Relaxed structures: ZrPtP2Cl2

In ZrPtP2Cl2, every Zr atom was replaced by Ti or Hf. Each began in the structure of ZrPtP2Cl2, and the atoms and the lattice relaxed within its symmetry.

ZrPtP2Cl2 (P2/m), unstable to distortion according to a learned potential, relaxed in r2SCAN (VASP):
{"group": "P2/m", "cell": {"a": 5.981, "b": 3.904, "c": 6.095, "beta": 118.71}, "sites": [["Cl", "2m", 0.2152, 0, 0.4608], ["P", "2n", 0.3424, 0.5, 0.0488], ["Pt", "1h", 0.5, 0.5, 0.5], ["Zr", "1a", 0, 0, 0]]}

TiPtP2Cl2 (P2/m), unstable to distortion according to a learned potential, relaxed in PBE (VASP):
{"group": "P2/m", "cell": {"a": 5.749, "b": 3.774, "c": 6.235, "beta": 116.61}, "sites": [["Cl", "2m", 0.2292, 0, 0.4149], ["P", "2n", 0.2857, 0.5, 0.9395], ["Pt", "1f", 0, 0.5, 0.5], ["Ti", "1a", 0, 0, 0]]}

HfPtP2Cl2 (P2/m), unstable to distortion according to a learned potential, relaxed in PBE (VASP):
{"group": "P2/m", "cell": {"a": 5.913, "b": 3.943, "c": 6.14, "beta": 117.89}, "sites": [["Cl", "2m", 0.2409, 0, 0.4487], ["Hf", "1a", 0, 0, 0], ["P", "2n", 0.2869, 0.5, 0.9476], ["Pt", "1f", 0, 0.5, 0.5]]}

TiPtP2Cl2 (P2/m), held on the lattice of ZrPtP2Cl2, relaxed in r2SCAN (VASP):
{"group": "P2/m", "cell": {"a": 5.981, "b": 3.904, "c": 6.096, "beta": 118.71}, "sites": [["Cl", "2m", 0.2047, 0, 0.435], ["P", "2n", 0.3397, 0.5, 0.05], ["Pt", "1h", 0.5, 0.5, 0.5], ["Ti", "1a", 0, 0, 0]]}

TiPtP2Cl2 (P2/m), held on the lattice of ZrPtP2Cl2, relaxed in PBE (VASP):
{"group": "P2/m", "cell": {"a": 6.005, "b": 3.905, "c": 6.169, "beta": 119.11}, "sites": [["Cl", "2m", 0.2297, 0, 0.4325], ["P", "2n", 0.2886, 0.5, 0.9496], ["Pt", "1f", 0, 0.5, 0.5], ["Ti", "1a", 0, 0, 0]]}
